Crystal record: CaPt4Ge2 (P42/mnm)

The starting structure is a calculated one from the Alexandria database (agm005945267).

We optimised the atoms and lattice with plane-wave r2SCAN in our DFT code, keeping the symmetry. We then ran the hybrid HSE06 (our DFT code) on the result. For comparison we relaxed it with PBEsol (our DFT code) and the machine-learned potential MACE-MPA-0.

Computing times, on virtual CPUs of a shared AMD EPYC server
Method | k-points | One run
r2SCAN (our DFT code) | 4×4×8 | 82 s on 1 CPU
r2SCAN (VASP) | 4×4×8 | not given
PBEsol (our DFT code) | 4×4×8 | 54 s on 1 CPU
TM (VASP) | 4×4×8 | not given
r2SCAN+SOC (our DFT code) | 4×4×8 | 70 s on 4 CPUs
HSE06 (our DFT code) | 4×4×8 | 87 s on 8 CPUs
MACE-MPA-0 | n/a | under 1 s on 1 CPU
One run is the wall time to compute the 14-atom cell from scratch, at fixed geometry with those k-points, plus any analysis of its bands, orbitals and charges, which differs between methods.

HSE06 tends to make a metal's bands too wide and its moments too large, so a GGA is often nearer to measurement. The density of states is a broadened average over interpolated bands, and can be 20% or more from the value at the Fermi level itself.

Property | Method and value
Formation energy (eV/atom) | r2SCAN gives −0.726, PBEsol gives −0.699, MACE-MPA-0 gives −0.692
Volume per atom (Å³) | r2SCAN gives 17.25, PBEsol gives 16.99, MACE-MPA-0 gives 17.57
Bulk modulus (GPa) | PBEsol gives 173
Density of states within 0.4 eV of E_F (states/eV per atom) | r2SCAN gives 0.40, HSE06 gives 0.34, PBEsol gives 0.42
Shear modulus (GPa) | PBEsol gives 48
Debye temperature from elasticity (K) | PBEsol gives 248
Highest phonon at Γ (cm⁻¹) | PBEsol gives 243, MACE-MPA-0 gives 221

It has no band gap in r2SCAN. It has none in HSE06 either.

At 0 K, PBEsol finds no imaginary vibration at the zone centre, though MACE-MPA-0 finds a vibration that is very soft or unstable.

data_CaPt4Ge2
_symmetry_space_group_name_H-M 'P42/mnm'
_symmetry_Int_Tables_number 136
_cell_length_a 7.843
_cell_length_b 7.843
_cell_length_c 3.927
_cell_angle_alpha 90
_cell_angle_beta 90
_cell_angle_gamma 90
loop_
_atom_site_label
_atom_site_fract_x
_atom_site_fract_y
_atom_site_fract_z
Ca1 0 0 0
Ge1 0.2734 0.2734 0
Pt1 0.1732 0.5763 0